Relaxed structures: KAlO2

Biaxial strain was applied to KAlO2 in the (001) plane. Positive strain is tensile. The atoms and the rest of the lattice relaxed, so that the only stress is the imposed one.

KAlO2 (Pbca), relaxed in r2SCAN (our DFT code):
{"group": "Pbca", "cell": {"a": 5.418, "b": 10.884, "c": 15.469}, "sites": [["Al", "8c", 0.2181, 0.7378, 0.5636], ["Al", "8c", 0.2436, 0.5077, 0.1885], ["K", "8c", 0.2021, 0.7385, 0.8149], ["K", "8c", 0.2457, 0.5101, 0.438], ["O", "8c", 0.0507, 0.0161, 0.7784], ["O", "8c", 0.0726, 0.2131, 0.9838], ["O", "8c", 0.1747, 0.0966, 0.6051], ["O", "8c", 0.1966, 0.6577, 0.1497]]}

KAlO2 (Pbca), relaxed in PBEsol (our DFT code):
{"group": "Pbca", "cell": {"a": 5.418, "b": 10.878, "c": 15.45}, "sites": [["Al", "8c", 0.2184, 0.7371, 0.5638], ["Al", "8c", 0.2435, 0.5082, 0.1887], ["K", "8c", 0.202, 0.7377, 0.8152], ["K", "8c", 0.2455, 0.5096, 0.4382], ["O", "8c", 0.0528, 0.017, 0.7796], ["O", "8c", 0.0733, 0.2114, 0.9837], ["O", "8c", 0.171, 0.0951, 0.6041], ["O", "8c", 0.1956, 0.6597, 0.1513]]}

KAlO2 (Pbca), relaxed in r2SCAN+rVV10 (our DFT code):
{"group": "Pbca", "cell": {"a": 5.389, "b": 10.83, "c": 15.425}, "sites": [["Al", "8c", 0.217, 0.7377, 0.5637], ["Al", "8c", 0.2425, 0.5074, 0.1886], ["K", "8c", 0.2013, 0.7385, 0.8151], ["K", "8c", 0.2451, 0.5117, 0.4381], ["O", "8c", 0.0516, 0.017, 0.7793], ["O", "8c", 0.0747, 0.2115, 0.9837], ["O", "8c", 0.1717, 0.0964, 0.6046], ["O", "8c", 0.1933, 0.6583, 0.1504]]}

KAlO2 (Pbca), relaxed in LDA (CP2K):
{"group": "Pbca", "cell": {"a": 5.319, "b": 10.689, "c": 15.245}, "sites": [["Al", "8c", 0.2154, 0.7372, 0.5639], ["Al", "8c", 0.2423, 0.5075, 0.1888], ["K", "8c", 0.1991, 0.7376, 0.8155], ["K", "8c", 0.2446, 0.5123, 0.4382], ["O", "8c", 0.0549, 0.019, 0.781], ["O", "8c", 0.0791, 0.209, 0.9828], ["O", "8c", 0.1667, 0.0949, 0.6034], ["O", "8c", 0.1903, 0.6605, 0.1525]]}

KAlO2 (Pbca), -1.6% biaxial strain in the (001) plane, relaxed in r2SCAN (our DFT code):
{"group": "Pbca", "cell": {"a": 5.332, "b": 10.711, "c": 15.692}, "sites": [["Al", "8c", 0.216, 0.7371, 0.5636], ["Al", "8c", 0.2437, 0.5083, 0.1885], ["K", "8c", 0.201, 0.7383, 0.8146], ["K", "8c", 0.2434, 0.5134, 0.4375], ["O", "8c", 0.0548, 0.0161, 0.7787], ["O", "8c", 0.0781, 0.2122, 0.9835], ["O", "8c", 0.1739, 0.0943, 0.6045], ["O", "8c", 0.1949, 0.6603, 0.1504]]}

KAlO2 (Pbca), -1.6% biaxial strain in the (001) plane, relaxed in PBEsol (our DFT code):
{"group": "Pbca", "cell": {"a": 5.332, "b": 10.705, "c": 15.679}, "sites": [["Al", "8c", 0.216, 0.7365, 0.5638], ["Al", "8c", 0.244, 0.5088, 0.1887], ["K", "8c", 0.2002, 0.7375, 0.8149], ["K", "8c", 0.2434, 0.513, 0.4377], ["O", "8c", 0.0574, 0.0169, 0.7799], ["O", "8c", 0.0795, 0.2106, 0.9832], ["O", "8c", 0.1708, 0.0928, 0.6036], ["O", "8c", 0.194, 0.6623, 0.1519]]}

KAlO2 (Pbca), -1.6% biaxial strain in the (001) plane, relaxed in r2SCAN+rVV10 (our DFT code):
{"group": "Pbca", "cell": {"a": 5.303, "b": 10.656, "c": 15.651}, "sites": [["Al", "8c", 0.214, 0.737, 0.5637], ["Al", "8c", 0.2435, 0.5081, 0.1885], ["K", "8c", 0.1991, 0.7384, 0.8147], ["K", "8c", 0.2429, 0.5149, 0.4374], ["O", "8c", 0.0564, 0.017, 0.7794], ["O", "8c", 0.0822, 0.2112, 0.9828], ["O", "8c", 0.1724, 0.0937, 0.6038], ["O", "8c", 0.1931, 0.6611, 0.1511]]}

KAlO2 (Pbca), -1.6% biaxial strain in the (001) plane, relaxed in LDA (CP2K):
{"group": "Pbca", "cell": {"a": 5.236, "b": 10.516, "c": 15.468}, "sites": [["Al", "8c", 0.2139, 0.7364, 0.564], ["Al", "8c", 0.243, 0.5083, 0.1888], ["K", "8c", 0.1974, 0.7378, 0.8152], ["K", "8c", 0.2423, 0.5155, 0.4376], ["O", "8c", 0.0599, 0.0185, 0.7813], ["O", "8c", 0.0833, 0.2081, 0.9829], ["O", "8c", 0.1666, 0.0922, 0.6028], ["O", "8c", 0.1893, 0.6634, 0.1532]]}

KAlO2 (Pbca), -0.8% biaxial strain in the (001) plane, relaxed in r2SCAN (our DFT code):
{"group": "Pbca", "cell": {"a": 5.375, "b": 10.798, "c": 15.581}, "sites": [["Al", "8c", 0.217, 0.7375, 0.5636], ["Al", "8c", 0.2437, 0.508, 0.1885], ["K", "8c", 0.2015, 0.7384, 0.8148], ["K", "8c", 0.2446, 0.5117, 0.4378], ["O", "8c", 0.0528, 0.0161, 0.7786], ["O", "8c", 0.0754, 0.2126, 0.9836], ["O", "8c", 0.1743, 0.0955, 0.6048], ["O", "8c", 0.1957, 0.659, 0.15]]}

KAlO2 (Pbca), -0.8% biaxial strain in the (001) plane, relaxed in PBEsol (our DFT code):
{"group": "Pbca", "cell": {"a": 5.375, "b": 10.792, "c": 15.563}, "sites": [["Al", "8c", 0.2175, 0.7369, 0.5638], ["Al", "8c", 0.2434, 0.5085, 0.1887], ["K", "8c", 0.2015, 0.7376, 0.8151], ["K", "8c", 0.2443, 0.5113, 0.438], ["O", "8c", 0.0549, 0.0169, 0.7799], ["O", "8c", 0.0756, 0.2107, 0.9837], ["O", "8c", 0.1702, 0.0941, 0.604], ["O", "8c", 0.1941, 0.6609, 0.1516]]}

KAlO2 (Pbca), -0.8% biaxial strain in the (001) plane, relaxed in r2SCAN+rVV10 (our DFT code):
{"group": "Pbca", "cell": {"a": 5.347, "b": 10.743, "c": 15.538}, "sites": [["Al", "8c", 0.2155, 0.7373, 0.5637], ["Al", "8c", 0.243, 0.5078, 0.1886], ["K", "8c", 0.2002, 0.7384, 0.8149], ["K", "8c", 0.244, 0.5133, 0.4377], ["O", "8c", 0.0539, 0.0171, 0.7793], ["O", "8c", 0.0782, 0.2113, 0.9833], ["O", "8c", 0.172, 0.095, 0.6042], ["O", "8c", 0.1932, 0.6598, 0.1508]]}

KAlO2 (Pbca), -0.8% biaxial strain in the (001) plane, relaxed in LDA (CP2K):
{"group": "Pbca", "cell": {"a": 5.278, "b": 10.601, "c": 15.354}, "sites": [["Al", "8c", 0.2139, 0.7368, 0.5639], ["Al", "8c", 0.2424, 0.5079, 0.1888], ["K", "8c", 0.1978, 0.7375, 0.8153], ["K", "8c", 0.2435, 0.5141, 0.4378], ["O", "8c", 0.0569, 0.0189, 0.7811], ["O", "8c", 0.0823, 0.2086, 0.9826], ["O", "8c", 0.1668, 0.0936, 0.603], ["O", "8c", 0.1893, 0.6619, 0.1528]]}

KAlO2 (Pbca), +0.8% biaxial strain in the (001) plane, relaxed in r2SCAN (our DFT code):
{"group": "Pbca", "cell": {"a": 5.462, "b": 10.972, "c": 15.358}, "sites": [["Al", "8c", 0.219, 0.738, 0.5636], ["Al", "8c", 0.2437, 0.5075, 0.1885], ["K", "8c", 0.2024, 0.7387, 0.815], ["K", "8c", 0.2468, 0.5083, 0.4383], ["O", "8c", 0.0488, 0.0159, 0.7782], ["O", "8c", 0.0703, 0.2138, 0.9839], ["O", "8c", 0.1755, 0.0977, 0.6053], ["O", "8c", 0.1978, 0.6565, 0.1493]]}

KAlO2 (Pbca), +0.8% biaxial strain in the (001) plane, relaxed in PBEsol (our DFT code):
{"group": "Pbca", "cell": {"a": 5.462, "b": 10.966, "c": 15.339}, "sites": [["Al", "8c", 0.219, 0.7374, 0.5637], ["Al", "8c", 0.2438, 0.508, 0.1886], ["K", "8c", 0.2022, 0.7378, 0.8152], ["K", "8c", 0.2466, 0.5078, 0.4384], ["O", "8c", 0.0509, 0.017, 0.7794], ["O", "8c", 0.0716, 0.2123, 0.9835], ["O", "8c", 0.172, 0.0961, 0.6043], ["O", "8c", 0.1971, 0.6585, 0.1509]]}

KAlO2 (Pbca), +0.8% biaxial strain in the (001) plane, relaxed in r2SCAN+rVV10 (our DFT code):
{"group": "Pbca", "cell": {"a": 5.433, "b": 10.916, "c": 15.313}, "sites": [["Al", "8c", 0.2182, 0.7381, 0.5637], ["Al", "8c", 0.2422, 0.5072, 0.1886], ["K", "8c", 0.2021, 0.7386, 0.8152], ["K", "8c", 0.2462, 0.51, 0.4384], ["O", "8c", 0.0493, 0.0169, 0.7792], ["O", "8c", 0.0715, 0.2118, 0.984], ["O", "8c", 0.1718, 0.0976, 0.605], ["O", "8c", 0.1938, 0.657, 0.15]]}

KAlO2 (Pbca), +0.8% biaxial strain in the (001) plane, relaxed in LDA (CP2K):
{"group": "Pbca", "cell": {"a": 5.364, "b": 10.772, "c": 15.134}, "sites": [["Al", "8c", 0.2169, 0.7372, 0.5639], ["Al", "8c", 0.2417, 0.5077, 0.1888], ["K", "8c", 0.2001, 0.7372, 0.8157], ["K", "8c", 0.2453, 0.5105, 0.4384], ["O", "8c", 0.052, 0.0189, 0.7808], ["O", "8c", 0.0753, 0.2093, 0.9833], ["O", "8c", 0.167, 0.0954, 0.6034], ["O", "8c", 0.191, 0.6598, 0.1524]]}

KAlO2 (Pbca), +1.6% biaxial strain in the (001) plane, relaxed in r2SCAN (our DFT code):
{"group": "Pbca", "cell": {"a": 5.505, "b": 11.059, "c": 15.251}, "sites": [["Al", "8c", 0.2194, 0.7383, 0.5635], ["Al", "8c", 0.2442, 0.5073, 0.1885], ["K", "8c", 0.202, 0.7389, 0.815], ["K", "8c", 0.248, 0.5065, 0.4385], ["O", "8c", 0.0472, 0.0158, 0.7779], ["O", "8c", 0.0689, 0.2149, 0.9837], ["O", "8c", 0.1771, 0.0986, 0.6055], ["O", "8c", 0.1997, 0.6554, 0.1489]]}

KAlO2 (Pbca), +1.6% biaxial strain in the (001) plane, relaxed in PBEsol (our DFT code):
{"group": "Pbca", "cell": {"a": 5.505, "b": 11.053, "c": 15.23}, "sites": [["Al", "8c", 0.2194, 0.7376, 0.5636], ["Al", "8c", 0.2442, 0.5078, 0.1886], ["K", "8c", 0.2018, 0.738, 0.8152], ["K", "8c", 0.2478, 0.5059, 0.4386], ["O", "8c", 0.0493, 0.0168, 0.7791], ["O", "8c", 0.0704, 0.2133, 0.9833], ["O", "8c", 0.1735, 0.097, 0.6044], ["O", "8c", 0.199, 0.6574, 0.1506]]}

KAlO2 (Pbca), +1.6% biaxial strain in the (001) plane, relaxed in r2SCAN+rVV10 (our DFT code):
{"group": "Pbca", "cell": {"a": 5.476, "b": 11.003, "c": 15.205}, "sites": [["Al", "8c", 0.2189, 0.7383, 0.5636], ["Al", "8c", 0.2424, 0.5069, 0.1886], ["K", "8c", 0.2023, 0.7387, 0.8152], ["K", "8c", 0.2473, 0.5082, 0.4386], ["O", "8c", 0.0474, 0.0168, 0.7789], ["O", "8c", 0.0696, 0.2126, 0.9839], ["O", "8c", 0.1729, 0.0986, 0.6052], ["O", "8c", 0.1951, 0.6558, 0.1496]]}

KAlO2 (Pbca), +1.6% biaxial strain in the (001) plane, relaxed in LDA (CP2K):
{"group": "Pbca", "cell": {"a": 5.406, "b": 10.858, "c": 15.021}, "sites": [["Al", "8c", 0.2194, 0.7374, 0.5639], ["Al", "8c", 0.2408, 0.5075, 0.1888], ["K", "8c", 0.2022, 0.737, 0.8158], ["K", "8c", 0.2456, 0.5088, 0.4387], ["O", "8c", 0.049, 0.0189, 0.7807], ["O", "8c", 0.0703, 0.2093, 0.984], ["O", "8c", 0.1661, 0.0964, 0.6037], ["O", "8c", 0.1916, 0.6588, 0.1522]]}

KAlO2 (Pbca), +1.6% biaxial strain in the (001) plane, other dimensions held, relaxed in r2SCAN (our DFT code):
{"group": "Pbca", "cell": {"a": 5.505, "b": 11.059, "c": 15.469}, "sites": [["Al", "8c", 0.2184, 0.738, 0.5633], ["Al", "8c", 0.2474, 0.5079, 0.1883], ["K", "8c", 0.2005, 0.7389, 0.8145], ["K", "8c", 0.2485, 0.5058, 0.438], ["O", "8c", 0.0494, 0.0148, 0.7766], ["O", "8c", 0.072, 0.2178, 0.9828], ["O", "8c", 0.1832, 0.0975, 0.6056], ["O", "8c", 0.2059, 0.6559, 0.1482]]}

KAlO2 (Pbca), +1.6% biaxial strain in the (001) plane, other dimensions held, relaxed in PBEsol (our DFT code):
{"group": "Pbca", "cell": {"a": 5.505, "b": 11.053, "c": 15.45}, "sites": [["Al", "8c", 0.2196, 0.7374, 0.5635], ["Al", "8c", 0.2464, 0.5083, 0.1885], ["K", "8c", 0.2017, 0.7382, 0.8148], ["K", "8c", 0.2477, 0.5053, 0.4382], ["O", "8c", 0.0509, 0.0157, 0.778], ["O", "8c", 0.0711, 0.2154, 0.9831], ["O", "8c", 0.1779, 0.0962, 0.6048], ["O", "8c", 0.2035, 0.6577, 0.1498]]}

KAlO2 (Pbca), +1.6% biaxial strain in the (001) plane, other dimensions held, relaxed in r2SCAN+rVV10 (our DFT code):
{"group": "Pbca", "cell": {"a": 5.476, "b": 11.003, "c": 15.424}, "sites": [["Al", "8c", 0.2172, 0.7379, 0.5634], ["Al", "8c", 0.2463, 0.5076, 0.1884], ["K", "8c", 0.1999, 0.7386, 0.8146], ["K", "8c", 0.2479, 0.5076, 0.4379], ["O", "8c", 0.0503, 0.0158, 0.7775], ["O", "8c", 0.0744, 0.2161, 0.9825], ["O", "8c", 0.18, 0.0972, 0.6051], ["O", "8c", 0.2026, 0.6565, 0.1489]]}

KAlO2 (Pbca), +1.6% biaxial strain in the (001) plane, other dimensions held, relaxed in LDA (CP2K):
{"group": "Pbca", "cell": {"a": 5.406, "b": 10.858, "c": 15.244}, "sites": [["Al", "8c", 0.2163, 0.7369, 0.5636], ["Al", "8c", 0.2462, 0.5082, 0.1886], ["K", "8c", 0.1979, 0.7371, 0.8151], ["K", "8c", 0.2471, 0.5077, 0.4381], ["O", "8c", 0.0536, 0.0177, 0.7793], ["O", "8c", 0.0781, 0.2137, 0.9818], ["O", "8c", 0.1747, 0.0948, 0.6035], ["O", "8c", 0.2008, 0.6595, 0.1515]]}
